Relaxed structures: BeZn3S4

Biaxial strain was applied to BeZn3S4 in the (11-20) plane. Positive strain is tensile. The atoms and the rest of the lattice relaxed, so that the only stress is the imposed one.

BeZn3S4 (P3m1), -2% biaxial strain in the (11-20) plane, relaxed in r2SCAN (VASP):
{"group": "Cm", "cell": {"a": 6.304, "b": 3.778, "c": 12.011, "beta": 90.0}, "sites": [["Be", "2a", 0.3357, 0, 0.4991], ["S", "2a", 0.1699, 0.5, 0.5494], ["S", "2a", 0.1739, 0.5, 0.0675], ["S", "2a", 0.3256, 0, 0.809], ["S", "2a", 0.3283, 0, 0.326], ["Zn", "2a", 0.1643, 0.5, 0.7409], ["Zn", "2a", 0.1672, 0.5, 0.2583], ["Zn", "2a", 0.3351, 0, 0.9997]]}

BeZn3S4 (P3m1), -2% biaxial strain in the (11-20) plane, relaxed in PBEsol (VASP):
{"group": "Cm", "cell": {"a": 6.266, "b": 3.759, "c": 11.944, "beta": 90.0}, "sites": [["Be", "2a", 0.3354, 0, 0.4999], ["S", "2a", 0.1704, 0.5, 0.5489], ["S", "2a", 0.1735, 0.5, 0.0674], ["S", "2a", 0.326, 0, 0.8088], ["S", "2a", 0.3281, 0, 0.3264], ["Zn", "2a", 0.1651, 0.5, 0.7406], ["Zn", "2a", 0.1672, 0.5, 0.2583], ["Zn", "2a", 0.3343, 0, 0.9998]]}

BeZn3S4 (P3m1), -1% biaxial strain in the (11-20) plane, relaxed in r2SCAN (VASP):
{"group": "Cm", "cell": {"a": 6.368, "b": 3.744, "c": 12.134, "beta": 90.0}, "sites": [["Be", "2a", 0.335, 0, 0.4987], ["S", "2a", 0.1685, 0.5, 0.5498], ["S", "2a", 0.1701, 0.5, 0.068], ["S", "2a", 0.3288, 0, 0.8093], ["S", "2a", 0.3315, 0, 0.3265], ["Zn", "2a", 0.1644, 0.5, 0.7403], ["Zn", "2a", 0.1675, 0.5, 0.2581], ["Zn", "2a", 0.3342, 0, 0.9992]]}

BeZn3S4 (P3m1), -1% biaxial strain in the (11-20) plane, relaxed in PBEsol (VASP):
{"group": "Cm", "cell": {"a": 6.33, "b": 3.724, "c": 12.066, "beta": 90.0}, "sites": [["Be", "2a", 0.3344, 0, 0.4994], ["S", "2a", 0.1684, 0.5, 0.5493], ["S", "2a", 0.1697, 0.5, 0.0679], ["S", "2a", 0.3299, 0, 0.8093], ["S", "2a", 0.331, 0, 0.3268], ["Zn", "2a", 0.166, 0.5, 0.7401], ["Zn", "2a", 0.1671, 0.5, 0.2579], ["Zn", "2a", 0.3336, 0, 0.9993]]}

BeZn3S4 (P3m1), +1% biaxial strain in the (11-20) plane, relaxed in r2SCAN (VASP):
{"group": "Cm", "cell": {"a": 6.497, "b": 3.686, "c": 12.379, "beta": 90.0}, "sites": [["Be", "2a", 0.1678, 0.5, 0.502], ["S", "2a", 0.1641, 0.5, 0.1899], ["S", "2a", 0.1647, 0.5, 0.673], ["S", "2a", 0.3343, 0, 0.4494], ["S", "2a", 0.3356, 0, 0.9314], ["Zn", "2a", 0.1665, 0.5, 0.0014], ["Zn", "2a", 0.3332, 0, 0.2601], ["Zn", "2a", 0.3338, 0, 0.7428]]}

BeZn3S4 (P3m1), +1% biaxial strain in the (11-20) plane, relaxed in PBEsol (VASP):
{"group": "Cm", "cell": {"a": 6.458, "b": 3.664, "c": 12.309, "beta": 90.0}, "sites": [["Be", "2a", 0.1676, 0.5, 0.5014], ["S", "2a", 0.1638, 0.5, 0.19], ["S", "2a", 0.1648, 0.5, 0.6726], ["S", "2a", 0.3346, 0, 0.4499], ["S", "2a", 0.3358, 0, 0.9313], ["Zn", "2a", 0.1666, 0.5, 0.0015], ["Zn", "2a", 0.3329, 0, 0.2605], ["Zn", "2a", 0.3339, 0, 0.7428]]}

BeZn3S4 (P3m1), +2% biaxial strain in the (11-20) plane, relaxed in r2SCAN (VASP):
{"group": "Cm", "cell": {"a": 6.561, "b": 3.66, "c": 12.502, "beta": 90.0}, "sites": [["Be", "2a", 0.1692, 0.5, 0.5024], ["S", "2a", 0.1622, 0.5, 0.1897], ["S", "2a", 0.1631, 0.5, 0.6727], ["S", "2a", 0.3352, 0, 0.4493], ["S", "2a", 0.3368, 0, 0.931], ["Zn", "2a", 0.1653, 0.5, 0.0014], ["Zn", "2a", 0.3337, 0, 0.2606], ["Zn", "2a", 0.3344, 0, 0.7428]]}

BeZn3S4 (P3m1), +2% biaxial strain in the (11-20) plane, relaxed in PBEsol (VASP):
{"group": "Cm", "cell": {"a": 6.522, "b": 3.638, "c": 12.431, "beta": 90.0}, "sites": [["Be", "2a", 0.1687, 0.5, 0.5018], ["S", "2a", 0.1615, 0.5, 0.1897], ["S", "2a", 0.163, 0.5, 0.6724], ["S", "2a", 0.3355, 0, 0.4495], ["S", "2a", 0.3378, 0, 0.931], ["Zn", "2a", 0.1664, 0.5, 0.0017], ["Zn", "2a", 0.3328, 0, 0.2607], ["Zn", "2a", 0.3344, 0, 0.7431]]}

BeZn3S4 (P3m1), +2% biaxial strain in the (11-20) plane, other dimensions held, relaxed in r2SCAN (VASP):
{"group": "Cm", "cell": {"a": 6.561, "b": 3.714, "c": 12.502, "beta": 90.0}, "sites": [["Be", "2a", 0.1683, 0.5, 0.5025], ["S", "2a", 0.1647, 0.5, 0.6732], ["S", "2a", 0.1648, 0.5, 0.19], ["S", "2a", 0.3344, 0, 0.4494], ["S", "2a", 0.3345, 0, 0.9314], ["Zn", "2a", 0.1649, 0.5, 0.0011], ["Zn", "2a", 0.334, 0, 0.7424], ["Zn", "2a", 0.3345, 0, 0.2601]]}

BeZn3S4 (P3m1), +2% biaxial strain in the (11-20) plane, other dimensions held, relaxed in PBEsol (VASP):
{"group": "Cm", "cell": {"a": 6.522, "b": 3.692, "c": 12.431, "beta": 90.0}, "sites": [["Be", "2a", 0.168, 0.5, 0.5018], ["S", "2a", 0.1637, 0.5, 0.19], ["S", "2a", 0.1646, 0.5, 0.6729], ["S", "2a", 0.3345, 0, 0.4496], ["S", "2a", 0.3359, 0, 0.9314], ["Zn", "2a", 0.1665, 0.5, 0.0013], ["Zn", "2a", 0.333, 0, 0.2602], ["Zn", "2a", 0.3339, 0, 0.7427]]}
